Cd5S2Se2Te (Imm2)

The starting structure is that of CdS (F-43m), with 2/5 of the S replaced by Se and 1/5 of the S replaced by Te in one ordered arrangement.

VASP relaxed the cell in PBEsol, with PBE PAW potentials (S, Se, Cd, Te), a 450 eV cutoff, Gaussian smearing of 0.02 eV. That geometry also served for GLLB-SC (GPAW). A copy was also relaxed with the machine-learned potential PET-OMAD-S.

Computing times, on virtual CPUs of a shared server
Method | k-points | One run
PBEsol (VASP) | 6×6×6 | not given
GLLB-SC (GPAW) | 6×6×6 | 13 min on 2 CPUs
r2SCAN (VASP) | 6×6×6 | not given
PET-OMAD-S | n/a | under 1 s on 1 CPU
One run is the wall time to compute the 10-atom cell from scratch, at fixed geometry with those k-points, plus any analysis of its bands, orbitals and charges, which differs between methods.

Spin-orbit coupling is left out of the properties listed below, though the crystal holds Te. The formation energy's elemental references include the S8 molecule.

data_Cd5S2Se2Te
_symmetry_space_group_name_H-M 'Imm2'
_symmetry_Int_Tables_number 44
_cell_length_a 4.289
_cell_length_b 21.513
_cell_length_c 6.034
_cell_angle_alpha 90
_cell_angle_beta 90
_cell_angle_gamma 90
loop_
_atom_site_label
_atom_site_fract_x
_atom_site_fract_y
_atom_site_fract_z
S1 0 0.2052 0.751
Se1 0 0.393 0.7501
Cd1 0 0.2964 0.0214
Cd2 0 0.1099 0.9961
Cd3 0.5 0 0.4609
Te1 0 0 0.7516

Band gap (eV): PBEsol gives 0.25, GLLB-SC gives 1.06
Formation energy (eV/atom): PBEsol gives −0.533, PET-OMAD-S gives −0.541
Volume per atom (Å³): PBEsol gives 27.83, PET-OMAD-S gives 27.76
Bulk modulus (GPa): PBEsol gives 53, PET-OMAD-S gives 51
Shear modulus (GPa): PBEsol gives 16, PET-OMAD-S gives 16
Debye temperature from elasticity (K): PBEsol gives 189, PET-OMAD-S gives 187

The PBEsol gap is so narrow that the bands may be crossed or inverted. The force field Stillinger-Weber disagrees on the Debye temperature from elasticity, giving 261 K.

At 0 K, PBEsol finds no imaginary vibration at the zone centre.